Computed properties of SrTaNO2 (Ima2)

The starting structure is a calculated one from the Alexandria database (agm003225839).

Method
We optimised the atoms and lattice with plane-wave HSE06 in VASP, keeping the symmetry. For comparison we relaxed it with r2SCAN (VASP) and the machine-learned potential SevenNet-l3i5.

Computing times, on virtual CPUs of a shared Intel Xeon server
Method | k-points | One run
HSE06 (VASP) | 3×3×3 | 6.2 min on 16 CPUs
r2SCAN (VASP) | 6×6×6 | 5.3 min on 1 CPU
LAK (VASP) | 6×6×6 | 7.4 min on 1 CPU
SCAN+rVV10 (VASP) | 6×6×6 | 3.5 min on 2 CPUs
CAM-B3LYP (VASP) | 3×3×3 | 2.7 min on 16 CPUs
G0W0@PBEsol (VASP) | 4×4×4 | 33 min on 16 CPUs
evGW0@r2SCAN (VASP) | 3×3×3 | 12 min on 16 CPUs
SevenNet-l3i5 | n/a | under 1 s on 1 CPU
One run is the wall time to compute the 10-atom cell from scratch, at fixed geometry with those k-points, plus any analysis of its bands, orbitals and charges, which differs between methods. Semilocal runs correct the energies, forces and stresses of HSE06 (VASP) for a coarse k-mesh, and a single run's time leaves them out.

The HSE06 k-mesh is coarse, which can put its gap about 0.05 eV off.

Structure
The crystal is orthorhombic (Ima2). Its primitive cell in fractional coordinates:
a, b, c = 5.68, 5.68, 5.68 Å; α, β, γ = 119.65°, 119.34°, 90.88°
N 0.2379 0.2379 0
N 0.2379 0.7379 0.5
O 0.7898 0.7898 0
O 0.7898 0.2898 0.5
O 0.7117 0.7615 0.4501
O 0.3114 0.2615 0.5499
Sr 0.2487 0.7515 0.9972
Sr 0.7543 0.2515 0.0028
Ta 0.4884 0.5053 0.4831
Ta 0.0221 0.0053 0.5169

Properties
Band gap (eV): HSE06 gives 1.79, r2SCAN gives 1.25
Formation energy (eV/atom): HSE06 gives −2.521, r2SCAN gives −2.707, SevenNet-l3i5 gives −2.415
Volume per atom (Å³): HSE06 gives 13.05, r2SCAN gives 13.15, SevenNet-l3i5 gives 13.43
Harmonic-mean electron mass (m_e): r2SCAN gives 0.482

In HSE06 the conduction edge is mainly Ta d. The self-consistent evGW0@r2SCAN in the program VASP gives a band gap of 1.86 eV. CAM-B3LYP typically makes a semiconductor's gap 2.5 eV too wide. The hybrid CAM-B3LYP in the program VASP disagrees on the band gap, giving 4.48 eV.

Experiment
A sample of this composition has been made, with a cell that fits I4/mcm (Clarke et al., 2002).

Stability
At 0 K, SevenNet-l3i5 finds it unstable, with imaginary vibration at the zone centre (down to 78i cm⁻¹).